Relaxed structures from a DFT study of S on Te's site in Sb2Te3 (R-3m)

They can include metastable forms and reference structures, such as a clean host or a free molecule. Learned potentials proposed many of the starting structures, and made any amorphous part.

A periodic cell (SSb20Te29), relaxed in r2SCAN+rVV10:
50
Lattice="10.7161 -3.7122 0 -4.2864 2.4748 -10.3073 0 14.8487 0" pbc="T T T"
Te 0.008 2.479 -10.297
Te 4.292 2.475 -10.297
Te -2.144 6.19 -10.3
Te 4.295 9.907 -10.3
Sb 4.279 4.947 -8.379
Sb -2.113 8.655 -8.372
Sb 2.155 8.666 -8.392
Sb -0.01 12.367 -8.396
Sb 4.311 12.383 -8.371
Sb -2.191 16.111 -8.406
Sb 6.432 1.225 -8.338
Sb 2.129 1.253 -8.336
Sb 0.006 4.965 -8.314
Sb 6.43 8.645 -8.329
Te 6.417 3.627 -6.699
Te 4.269 7.425 -6.653
Te 2.193 11.2 -6.709
Te 6.41 11.155 -6.651
Te -0.124 14.91 -6.713
Te 4.257 0.017 -6.633
Te -2.16 3.726 -6.63
Te 2.128 3.736 -6.631
Te 0.006 7.468 -6.644
Te -2.147 11.129 -6.648
Te 8.595 2.474 -3.668
Te 2.15 6.16 -3.692
Te 6.449 6.169 -3.672
Te 4.315 9.895 -3.681
Te 8.61 9.897 -3.652
Te 6.531 -1.301 -3.604
Te 0.018 2.438 -3.636
Te 4.233 2.402 -3.611
Te 0.023 9.999 -3.623
Te 2.155 13.614 -3.648
Sb 6.418 1.241 -1.971
Sb 4.262 4.918 -1.997
Sb -0.011 4.957 -1.967
Sb 8.59 4.977 -1.989
Sb 2.121 8.696 -2.021
Sb 6.431 8.669 -1.985
Sb 4.301 12.387 -1.956
Sb 8.654 -2.521 -1.889
Sb 2.013 1.163 -1.831
Sb 0.01 12.548 -1.847
S 0.057 14.801 -0.225
Te 6.428 3.711 -0.001
Te 0.008 7.427 -0.006
Te 4.289 7.419 -0.003
Te 2.141 11.132 -0.002
Te 6.426 11.136 -0.001

A periodic cell (SSb20Te29, charge +2), relaxed in r2SCAN+rVV10:
50
Lattice="10.7161 -3.7122 0 -4.2864 2.4748 -10.3073 0 14.8487 0" pbc="T T T"
Te 0.129 2.415 -10.281
Te -2.085 6.119 -10.252
Te 2.174 6.15 -10.3
Te 4.304 9.955 -10.257
Te -2.189 13.614 -10.301
Te 4.277 2.42 -10.224
Te 6.427 6.192 -10.246
Sb 4.258 4.911 -8.371
Sb -2.076 8.57 -8.353
Sb 2.214 8.644 -8.394
Sb -0.136 12.328 -8.414
Sb 2.186 1.229 -8.252
Sb 6.445 1.227 -8.301
Sb 6.39 8.633 -8.287
Sb -2.169 16.136 -8.252
Sb 0.043 4.93 -8.243
Sb 4.3 12.373 -8.17
Te 6.469 3.588 -6.683
Te 2.16 11.179 -6.663
Te -0.162 14.899 -6.674
Te 0.041 7.436 -6.634
Te 4.269 7.393 -6.625
Te -2.192 11.076 -6.644
Te 4.269 0.065 -6.473
Te -2.049 3.707 -6.499
Te 2.127 3.664 -6.55
Te 6.368 11.148 -6.546
Te 6.192 -1.212 -3.873
Te 8.461 9.87 -3.771
Te 2.177 13.603 -3.782
Te 4.5 2.532 -3.717
Te 6.455 6.132 -3.667
Te 4.271 9.814 -3.674
Te 8.721 2.502 -3.604
Te 2.118 6.125 -3.614
Te 0.014 10.085 -3.585
Te 0.001 2.202 -3.307
Sb 8.123 -2.53 -2.092
Sb 6.538 1.255 -2.051
Sb -0.031 12.631 -2.139
Sb 4.304 4.958 -1.994
Sb 6.389 8.602 -1.972
Sb 4.236 12.286 -1.983
Sb 2.582 1.106 -1.939
Sb 8.588 5.003 -1.857
Sb 2.125 8.701 -1.926
Sb 0.024 4.958 -1.817
S -0.013 0.812 -1.245
Te 4.28 7.402 -0.003
Te 6.353 11.094 -0.034

A periodic cell (SSb20Te29), relaxed in r2SCAN+rVV10:
50
Lattice="10.7161 -3.7122 0 -4.2864 2.4748 -10.3073 0 14.8487 0" pbc="T T T"
Te -0.009 2.483 -10.282
Te 4.306 2.482 -10.275
Te 2.135 13.602 -10.304
Sb 6.441 8.64 -8.379
Sb -2.144 8.651 -8.363
Sb -0.004 12.359 -8.351
Sb 4.312 12.356 -8.365
Sb -2.144 16.074 -8.36
Sb 2.154 1.225 -8.301
Sb 6.448 1.221 -8.31
Sb -0.011 4.964 -8.306
Sb 4.283 4.959 -8.315
Sb 2.14 8.667 -8.35
Te -2.166 11.146 -6.651
Te 6.419 11.13 -6.672
Te 4.309 -0.033 -6.604
Te -2.18 3.69 -6.601
Te 2.132 3.736 -6.61
Te 6.418 3.727 -6.627
Te -0.02 7.461 -6.624
Te 4.273 7.466 -6.63
Te 2.125 11.147 -6.649
Te -0.025 14.854 -6.637
Te 4.33 2.405 -3.688
Te 8.582 2.399 -3.696
Te -0.018 2.454 -3.687
Te 2.172 6.148 -3.708
Te 6.447 6.154 -3.706
Te 0.02 9.885 -3.712
Te 4.337 9.919 -3.701
Te 8.561 9.928 -3.685
Te 2.186 13.608 -3.695
S 6.454 -1.203 -3.226
Sb 8.481 -2.393 -1.951
Sb 2.132 1.235 -2.006
Sb 0.008 4.945 -2.004
Sb 4.29 4.921 -1.996
Sb 8.57 4.931 -2.024
Sb 2.15 8.673 -2.019
Sb 6.435 8.666 -2.017
Sb -0.008 12.395 -2.008
Sb 4.379 12.436 -1.974
Sb 6.424 1.155 -1.933
Te 2.173 11.158 -0.064
Te 10.691 -3.693 -0.04
Te 2.151 3.699 -0.006
Te 6.437 3.685 -0.013
Te 0.013 7.419 -0.037
Te 4.285 7.414 -0.025
Te 8.582 7.414 -0.044

A periodic cell (SSb20Te29, charge +2), relaxed in r2SCAN+rVV10:
50
Lattice="10.7161 -3.7122 0 -4.2864 2.4748 -10.3073 0 14.8487 0" pbc="T T T"
Te 4.239 2.494 -10.258
Te 6.41 6.233 -10.305
Te 4.294 9.932 -10.302
Te 2.086 13.577 -10.266
Te -4.24 17.27 -10.273
Sb 6.411 1.262 -8.396
Sb -0.023 4.982 -8.363
Sb -2.153 8.64 -8.363
Sb 4.256 4.904 -8.259
Sb 2.113 8.702 -8.322
Sb 0 12.32 -8.301
Sb 4.319 12.347 -8.312
Sb -2.116 16.066 -8.34
Sb 2.186 1.166 -8.198
Sb 6.377 8.615 -8.242
Te -2.19 3.782 -6.745
Te -0.017 7.435 -6.657
Te 4.304 -0.023 -6.564
Te 2.056 3.704 -6.593
Te 6.405 3.712 -6.637
Te 4.221 7.433 -6.595
Te -2.177 11.13 -6.621
Te 2.121 11.151 -6.601
Te 6.451 11.172 -6.625
Te -0.027 14.821 -6.6
Te -0.666 2.664 -3.826
Te 4.347 2.423 -3.669
Te 8.612 2.64 -3.666
Te 2.088 6.096 -3.713
Te 6.419 6.186 -3.715
Te 4.282 9.833 -3.694
Te 0.004 9.876 -3.724
Te 2.167 13.554 -3.668
S 7.612 -1.024 -3.639
Te 8.547 9.91 -3.637
Sb 6.599 1.369 -1.985
Sb 4.269 4.934 -2.008
Sb 8.549 5.068 -1.989
Sb 2.087 8.569 -2.043
Sb 6.412 8.634 -1.972
Sb -0.055 12.368 -2.033
Sb 2.344 1.101 -1.879
Sb -0.086 5.043 -1.92
Sb 4.151 12.163 -1.925
Sb 8.574 -2.581 -1.74
Te 4.306 -0.011 -0.09
Te 6.437 3.7 -0.069
Te 2.165 11.098 -0.075
Te 2.115 3.711 -0.016
Te 4.262 7.395 -0.011

A periodic cell (SSb38Te56), relaxed in r2SCAN+rVV10:
95
Lattice="-4.2864 9.8991 -10.3073 -15.0026 3.7122 0 -4.2864 12.3739 10.3073" pbc="T T T"
Sb -17.149 12.364 -8.332
Sb -12.853 12.364 -8.336
Sb -8.567 12.36 -8.305
Te -4.277 7.454 -6.614
Te -15.005 11.125 -6.628
Te -10.719 11.129 -6.616
Te -6.396 11.118 -6.609
Te -17.159 14.829 -6.625
Te -12.879 14.835 -6.614
Te -8.579 14.839 -6.604
Te -10.695 6.195 -3.682
Te -6.393 6.223 -3.671
Te -17.167 9.933 -3.674
Te -12.865 9.906 -3.677
Te -8.532 9.906 -3.675
Te -15.045 13.617 -3.671
Te -10.722 13.607 -3.678
Te -6.415 13.567 -3.676
Te -17.159 17.275 -3.669
Te -12.86 17.317 -3.676
Te -8.57 17.311 -3.674
S -4.284 9.9 -3.228
Sb -12.849 4.956 -1.983
Sb -8.549 4.965 -1.983
Sb -4.279 4.96 -1.989
Sb -15.017 8.683 -1.98
Sb -10.7 8.674 -1.983
Sb -12.884 12.381 -1.978
Sb -8.575 12.371 -1.994
Sb -15.001 16.082 -1.987
Sb -10.713 16.08 -1.969
Sb -6.42 16.058 -1.979
Sb -17.146 19.769 -1.981
Sb -12.857 19.796 -1.971
Sb -8.565 19.793 -1.977
Sb -6.346 8.716 -1.934
Sb -17.246 12.436 -1.943
Sb -19.29 15.979 -1.939
Te -10.699 3.713 -0.013
Te -6.42 3.706 0.017
Te -2.141 3.711 0.012
Te -12.855 7.436 -0.013
Te -8.544 7.444 -0.013
Te -4.293 7.415 0.038
Te -10.732 11.144 0.005
Te -6.447 11.141 0.041
Te -15.044 11.159 -0.007
Te -12.862 14.842 0.016
Te -17.14 14.85 0.04
Te -8.574 14.851 0.018
Te -19.287 18.513 -0.008
Te -15.003 18.555 0.015
Te -10.713 18.553 0.007
Te -21.426 22.253 -0.004
Te -17.143 22.255 -0.001
Te -12.855 22.27 0.007
Sb -15.009 6.176 1.981
Sb -10.736 6.172 1.987
Sb -6.445 6.172 2.008
Sb -17.143 9.885 2.001
Sb -12.87 9.895 1.972
Sb -8.596 9.891 2.004
Sb -4.293 9.898 2.017
Sb -14.998 13.598 2.01
Sb -10.723 13.613 1.988
Sb -6.434 13.621 2.007
Sb -17.147 17.333 2.009
Sb -12.86 17.317 1.991
Sb -8.578 17.323 1.996
Sb -19.289 21.034 1.982
Sb -14.996 21.027 1.982
Sb -10.707 21.03 1.985
Te -15.004 8.649 3.693
Te -10.747 8.652 3.691
Te -6.45 8.658 3.707
Te -17.147 12.366 3.709
Te -12.858 12.363 3.698
Te -8.586 12.374 3.699
Te -19.292 16.092 3.712
Te -14.997 16.087 3.704
Te -10.717 16.09 3.7
Te -6.428 16.095 3.699
Te -17.144 19.807 3.697
Te -12.847 19.802 3.69
Te -14.997 11.117 6.63
Te -10.713 11.128 6.633
Te -6.427 11.133 6.634
Te -17.138 14.844 6.628
Te -12.846 14.848 6.629
Te -8.568 14.85 6.628
Te -19.286 18.568 6.629
Sb -14.993 13.606 8.327
Sb -10.708 13.611 8.331
Sb -6.422 13.616 8.332
Te -19.277 16.087 10.301

A periodic cell (SSb20Te29), relaxed in HSE06:
50
Lattice="10.7161 -3.7122 0 -4.2864 2.4748 -10.3073 0 14.8487 0" pbc="T T T"
Te -0.004 2.481 -10.285
Te 4.31 2.481 -10.28
Te 2.138 13.602 -10.305
Sb -2.138 8.648 -8.374
Sb 6.443 8.631 -8.392
Sb 2.137 8.658 -8.361
Sb -0.006 12.352 -8.359
Sb 4.315 12.356 -8.368
Sb -2.145 16.074 -8.362
Sb 2.148 1.232 -8.318
Sb 6.443 1.215 -8.312
Sb 0.006 4.968 -8.321
Sb 4.281 4.956 -8.323
Te 4.28 -0.021 -6.663
Te -2.156 3.708 -6.661
Te 6.424 3.728 -6.666
Te -0.015 7.454 -6.659
Te 4.281 7.464 -6.674
Te -2.169 11.141 -6.691
Te 2.126 11.136 -6.694
Te 6.418 11.11 -6.732
Te -0.028 14.853 -6.679
Te 2.137 3.73 -6.642
Te 8.582 2.414 -3.661
Te 2.166 6.153 -3.671
Te 6.446 6.158 -3.672
Te 0.012 9.883 -3.67
Te 4.329 9.914 -3.668
Te 2.184 13.617 -3.657
Te 4.327 2.411 -3.645
Te -0.003 2.462 -3.643
Te 8.562 9.918 -3.643
S 6.447 -1.205 -3.165
Sb 2.135 1.234 -1.995
Sb 4.287 4.925 -1.984
Sb 8.564 4.932 -2.007
Sb 0.004 4.955 -1.996
Sb 2.146 8.677 -2.006
Sb 6.43 8.669 -2.011
Sb -0.006 12.398 -1.998
Sb 4.369 12.429 -1.957
Sb 8.487 -2.393 -1.937
Sb 6.429 1.163 -1.92
Te 2.171 11.16 -0.061
Te 10.689 -3.695 -0.037
Te 2.151 3.697 -0.002
Te 6.434 3.679 -0.014
Te 0.017 7.423 -0.03
Te 4.284 7.41 -0.023
Te 8.583 7.416 -0.04

A periodic cell (SSb20Te29, charge +2), relaxed in HSE06:
50
Lattice="10.7161 -3.7122 0 -4.2864 2.4748 -10.3073 0 14.8487 0" pbc="T T T"
Te 4.243 2.493 -10.266
Te 4.291 9.932 -10.301
Te 2.088 13.578 -10.268
Te -4.242 17.267 -10.262
Sb 6.425 1.257 -8.41
Sb -0.035 4.982 -8.37
Sb -2.151 8.636 -8.379
Sb 4.272 4.888 -8.276
Sb 2.111 8.715 -8.323
Sb 0.002 12.319 -8.307
Sb 4.323 12.343 -8.325
Sb -2.121 16.078 -8.343
Sb 2.181 1.166 -8.193
Sb 6.374 8.594 -8.241
Te -2.183 3.777 -6.756
Te 6.405 3.708 -6.672
Te -0.013 7.433 -6.684
Te 6.456 11.156 -6.681
Te 4.277 -0.013 -6.615
Te 2.076 3.724 -6.639
Te 4.241 7.435 -6.629
Te -2.176 11.124 -6.647
Te 2.121 11.132 -6.631
Te -0.027 14.814 -6.631
Te -0.673 2.704 -3.801
Te 2.081 6.112 -3.687
Te 6.419 6.19 -3.68
Te 4.267 9.814 -3.665
Te -0.002 9.881 -3.695
S 7.639 -1.017 -3.619
Te 4.352 2.437 -3.63
Te 8.615 2.639 -3.635
Te 8.548 9.896 -3.603
Te 2.163 13.53 -3.639
Sb 4.264 4.944 -2.002
Sb 8.548 5.076 -1.984
Sb 2.072 8.565 -2.033
Sb 6.412 8.636 -1.954
Sb -0.063 12.37 -2.021
Sb 2.378 1.078 -1.865
Sb 6.601 1.415 -1.95
Sb -0.095 5.058 -1.905
Sb 4.112 12.126 -1.906
Sb 8.569 -2.575 -1.742
Te 4.298 -0.003 -0.094
Te 6.436 3.688 -0.086
Te 2.17 11.104 -0.08
Te 2.114 3.713 -0.008
Te 10.708 3.76 -0.001
Te 4.261 7.391 -0.006

A periodic cell (SSb20Te29), relaxed in DD-RSH-CAM:
50
Lattice="10.7161 -3.7122 0 -4.2864 2.4748 -10.3073 0 14.8487 0" pbc="T T T"
Te -0.005 2.481 -10.285
Te 4.31 2.481 -10.28
Te 2.138 13.602 -10.305
Sb -2.138 8.649 -8.365
Sb 6.443 8.633 -8.385
Sb 2.136 8.657 -8.353
Sb -0.006 12.356 -8.351
Sb 4.313 12.358 -8.361
Sb -2.145 16.077 -8.356
Sb 2.148 1.233 -8.31
Sb 6.442 1.217 -8.304
Sb 0.005 4.968 -8.311
Sb 4.281 4.957 -8.315
Te -2.17 11.143 -6.658
Te 2.125 11.137 -6.661
Te 6.416 11.111 -6.702
Te 4.281 -0.022 -6.629
Te -2.159 3.708 -6.626
Te 2.134 3.731 -6.607
Te 6.422 3.731 -6.633
Te -0.018 7.455 -6.624
Te 4.278 7.467 -6.638
Te -0.028 14.855 -6.645
Te 4.331 2.407 -3.68
Te 8.581 2.409 -3.696
Te -0.005 2.459 -3.676
Te 2.169 6.151 -3.705
Te 6.447 6.157 -3.705
Te 0.014 9.883 -3.704
Te 4.33 9.915 -3.701
Te 8.564 9.919 -3.675
Te 2.187 13.613 -3.691
S 6.45 -1.202 -3.182
Sb 2.136 1.232 -2.002
Sb 4.288 4.923 -1.993
Sb 8.565 4.93 -2.016
Sb 0.004 4.954 -2.004
Sb 2.146 8.675 -2.015
Sb 6.43 8.668 -2.018
Sb -0.005 12.397 -2.007
Sb 4.371 12.429 -1.968
Sb 8.486 -2.394 -1.948
Sb 6.43 1.164 -1.928
Te 2.172 11.161 -0.063
Te 10.689 -3.694 -0.038
Te 2.15 3.697 -0.003
Te 6.435 3.68 -0.014
Te 0.016 7.423 -0.031
Te 4.285 7.412 -0.024
Te 8.583 7.417 -0.041

A periodic cell (SSb20Te29, charge +2), relaxed in DD-RSH-CAM:
50
Lattice="10.7161 -3.7122 0 -4.2864 2.4748 -10.3073 0 14.8487 0" pbc="T T T"
Te 4.236 2.492 -10.261
Te 6.419 6.239 -10.305
Te 4.297 9.937 -10.3
Te 2.079 13.579 -10.264
Te -4.237 17.266 -10.267
Sb 6.418 1.256 -8.396
Sb -0.029 4.98 -8.366
Sb -2.153 8.641 -8.368
Sb 4.264 4.904 -8.264
Sb 2.116 8.699 -8.322
Sb -0.003 12.321 -8.304
Sb 4.317 12.348 -8.303
Sb -2.11 16.076 -8.344
Sb 2.171 1.173 -8.192
Sb 6.384 8.602 -8.246
Te -2.185 3.783 -6.741
Te -0.016 7.434 -6.654
Te 6.46 11.15 -6.665
Te 4.278 -0.005 -6.594
Te 2.059 3.722 -6.608
Te 6.406 3.712 -6.645
Te 4.241 7.436 -6.604
Te -2.178 11.124 -6.617
Te 2.114 11.136 -6.598
Te -0.038 14.816 -6.607
Te -0.667 2.7 -3.821
Te 4.351 2.428 -3.663
Te 8.613 2.621 -3.665
Te 2.082 6.103 -3.714
Te 6.418 6.191 -3.716
Te 4.273 9.827 -3.698
Te 0.003 9.881 -3.731
Te 2.172 13.545 -3.675
S 7.631 -1.011 -3.626
Te 8.554 9.893 -3.626
Sb 6.592 1.384 -1.972
Sb 4.269 4.938 -2.006
Sb 8.548 5.064 -1.99
Sb 2.079 8.576 -2.037
Sb 6.409 8.637 -1.967
Sb -0.046 12.365 -2.028
Sb 2.376 1.08 -1.864
Sb -0.089 5.06 -1.906
Sb 4.112 12.143 -1.905
Sb 8.573 -2.58 -1.744
Te 4.313 -0.015 -0.085
Te 6.437 3.69 -0.078
Te 2.156 11.098 -0.071
Te 2.115 3.711 -0.013
Te 4.261 7.393 -0.01
